Relaxed structures: La2Au3Zn6

One point defect at a time was put into La2Au3Zn6: La-on-Zn antisite (8-fold site); La vacancy; Au vacancy. The perfect cell has 33 atoms. Its lattice was held, and the atoms relaxed.

La2Au3Zn6 (P31m), relaxed in r2SCAN:
{"group": "P31m", "cell": {"a": 7.705, "c": 4.294}, "sites": [["Au", "3c", 0, 0.608, 0.4989], ["La", "2b", "1/3", "2/3", 0.9999], ["Zn", "3c", 0, 0.2644, 0.5013], ["Zn", "3c", 0, 0.8115, 0.9998]]}

La2Au3Zn6 (P31m), relaxed in PBEsol:
{"group": "P31m", "cell": {"a": 7.627, "c": 4.251}, "sites": [["Au", "3c", 0, 0.3961, 0.5009], ["La", "2b", "1/3", "2/3", 0.0001], ["Zn", "3c", 0, 0.1899, 0.0001], ["Zn", "3c", 0, 0.7401, 0.4989]]}

A neutral La-on-Zn antisite (8-fold site) in La2Au3Zn6 (P31m), 33-atom cell, relaxed in r2SCAN:
33
Lattice="7.7048 0 4.2941 -3.8524 6.6725 4.2941 -3.8524 -6.6725 4.2941" pbc="T T T"
Au 2.824 0 1.968
Au -1.483 -2.659 2.459
Zn -2.083 0 2.451
Au -1.483 2.659 2.459
La 3.584 -2.174 4.214
La 3.584 2.174 4.214
La -3.833 -2.41 4.274
La -3.833 2.41 4.274
Zn -0.622 -1.285 4.435
Zn 1.444 0 4.414
Zn -0.622 1.285 4.435
Au -4.158 0 6.24
Zn -2.917 -4.933 6.352
Zn -2.917 4.933 6.352
Au 2.473 -4.242 6.54
Au -1.527 -2.657 6.456
Zn 1.129 -1.926 6.541
Au 3.045 0 6.507
Zn 1.129 1.926 6.541
Au -1.527 2.657 6.456
Au 2.473 4.242 6.54
Zn -1.623 0 6.565
La -6.694 0 7.708
Zn -0.645 -1.241 8.591
Zn 1.611 0 8.649
Zn -0.645 1.241 8.591
La -3.691 -2.176 8.685
La -3.691 2.176 8.685
Zn 2.633 -5.386 8.938
Zn 2.633 5.386 8.938
Zn 1.152 -2.151 9.983
Zn 1.152 2.151 9.983
Zn -2.28 0 10.97

A neutral La-on-Zn antisite (8-fold site) in La2Au3Zn6 (P31m), 33-atom cell, relaxed in PBEsol:
33
Lattice="7.6268 0 4.2511 -3.8134 6.605 4.2511 -3.8134 -6.605 4.2511" pbc="T T T"
Au 2.809 0 1.974
Au -1.463 -2.686 2.452
Zn -1.97 0 2.488
Au -1.463 2.686 2.452
La -3.786 -2.382 4.228
La 3.553 -2.175 4.169
La 3.553 2.175 4.169
La -3.786 2.382 4.228
Zn -0.593 -1.292 4.409
Zn 1.457 0 4.387
Zn -0.593 1.292 4.409
Au -4.177 0 6.142
Zn -2.916 -4.92 6.306
Zn -2.916 4.92 6.306
Au -1.546 -2.652 6.389
Au 3.11 0 6.415
Au -1.546 2.652 6.389
Au 2.464 -4.187 6.478
Zn 1.125 -1.892 6.472
Zn -1.657 0 6.479
Zn 1.125 1.892 6.472
Au 2.464 4.187 6.478
La -6.646 0 7.642
Zn -0.677 -1.23 8.486
Zn 1.58 0 8.475
Zn -0.677 1.23 8.486
La -3.661 -2.133 8.62
La -3.661 2.133 8.62
Zn 2.586 -5.323 8.865
Zn 2.586 5.323 8.865
Zn 1.155 -2.088 9.844
Zn 1.155 2.088 9.844
Zn -2.242 0 10.867

A neutral La vacancy in La2Au3Zn6 (P31m), 33-atom cell, relaxed in r2SCAN:
{"group": "R3", "cell": {"a": 13.345, "c": 12.882}, "sites": [["Au", "9b", 0.2015, 0.0711, 0.4983], ["Au", "9b", 0.2022, 0.0714, 0.167], ["Au", "9b", 0.2026, 0.0741, 0.8349], ["La", "3a", 0, 0, 0.0035], ["La", "3a", 0, 0, 0.6623], ["La", "9b", 0.0005, 0.3326, 0.6669], ["Zn", "9b", 0.0877, 0.5763, 0.833], ["Zn", "9b", 0.0886, 0.576, 0.499], ["Zn", "9b", 0.089, 0.8449, 0.5009], ["Zn", "9b", 0.1213, 0.7219, 0.6673], ["Zn", "9b", 0.1266, 0.7275, 0.3337], ["Zn", "9b", 0.1328, 0.7182, 0.9993]]}

A neutral La vacancy in La2Au3Zn6 (P31m), 33-atom cell, relaxed in PBEsol:
{"group": "R3", "cell": {"a": 13.21, "c": 12.753}, "sites": [["Au", "9b", 0.1982, 0.067, 0.1646], ["Au", "9b", 0.1987, 0.0675, 0.8341], ["Au", "9b", 0.2014, 0.072, 0.5013], ["La", "3a", 0, 0, 0.3306], ["La", "3a", 0, 0, 0.6687], ["La", "9b", 0.0005, 0.3351, 0.0001], ["Zn", "9b", 0.0844, 0.5773, 0.4981], ["Zn", "9b", 0.0857, 0.5763, 0.1663], ["Zn", "9b", 0.0868, 0.8405, 0.1688], ["Zn", "9b", 0.1223, 0.723, 0.3345], ["Zn", "9b", 0.1277, 0.7289, 0.9998], ["Zn", "9b", 0.1341, 0.7194, 0.6658]]}

A neutral Au vacancy in La2Au3Zn6 (P31m), 33-atom cell, relaxed in r2SCAN:
32
Lattice="7.7048 0 4.2941 -3.8524 6.6725 4.2941 -3.8524 -6.6725 4.2941" pbc="T T T"
Au -1.47 -2.602 2.159
Zn 1.097 -1.578 2.154
Zn 1.097 1.578 2.154
Au -1.47 2.602 2.159
Zn 1.448 0 4.245
La -0.019 -4.46 4.302
La 3.833 -2.226 4.301
Zn -0.744 -1.26 4.323
Zn -0.744 1.26 4.323
La 3.833 2.226 4.301
La -0.019 4.46 4.302
Au 2.312 -4.085 6.438
Zn 1 -1.791 6.45
Zn -2.043 0 6.424
Au 2.978 0 6.397
Zn 5.646 0 6.42
Zn 1 1.791 6.45
Au 2.312 4.085 6.438
Au -1.538 -2.686 6.453
Au -4.687 0 6.485
Au -1.538 2.686 6.453
Zn 3.123 -5.414 8.592
La 3.836 -2.221 8.574
Zn -0.727 -1.26 8.561
Zn -6.251 0 8.622
Zn 1.468 0 8.596
Zn -0.727 1.26 8.561
La 3.836 2.221 8.574
Zn 3.123 5.414 8.592
Zn 1.023 -1.786 10.706
Zn 1.023 1.786 10.706
Zn -1.947 0 10.755

A neutral Au vacancy in La2Au3Zn6 (P31m), 33-atom cell, relaxed in PBEsol:
32
Lattice="7.6268 0 4.2511 -3.8134 6.605 4.2511 -3.8134 -6.605 4.2511" pbc="T T T"
Au -1.46 -2.604 2.135
Zn 1.075 -1.547 2.133
Zn 1.075 1.547 2.133
Au -1.46 2.604 2.135
Zn 1.458 0 4.206
La -0.02 -4.418 4.267
La 3.8 -2.205 4.259
Zn -0.732 -1.258 4.278
Zn -0.732 1.258 4.278
La 3.8 2.205 4.259
La -0.02 4.418 4.267
Au 2.982 0 6.339
Au 2.277 -4.021 6.374
Au -1.542 -2.676 6.39
Zn 0.974 -1.745 6.383
Au -4.609 0 6.411
Zn -1.989 0 6.365
Zn 5.626 0 6.362
Zn 0.974 1.745 6.383
Au -1.542 2.676 6.39
Au 2.277 4.021 6.374
Zn 3.091 -5.351 8.501
La 3.803 -2.198 8.482
Zn -0.728 -1.256 8.481
Zn -6.169 0 8.532
Zn 1.46 0 8.507
Zn -0.728 1.256 8.481
La 3.803 2.198 8.482
Zn 3.091 5.351 8.501
Zn 1 -1.741 10.6
Zn -1.975 0 10.645
Zn 1 1.741 10.6
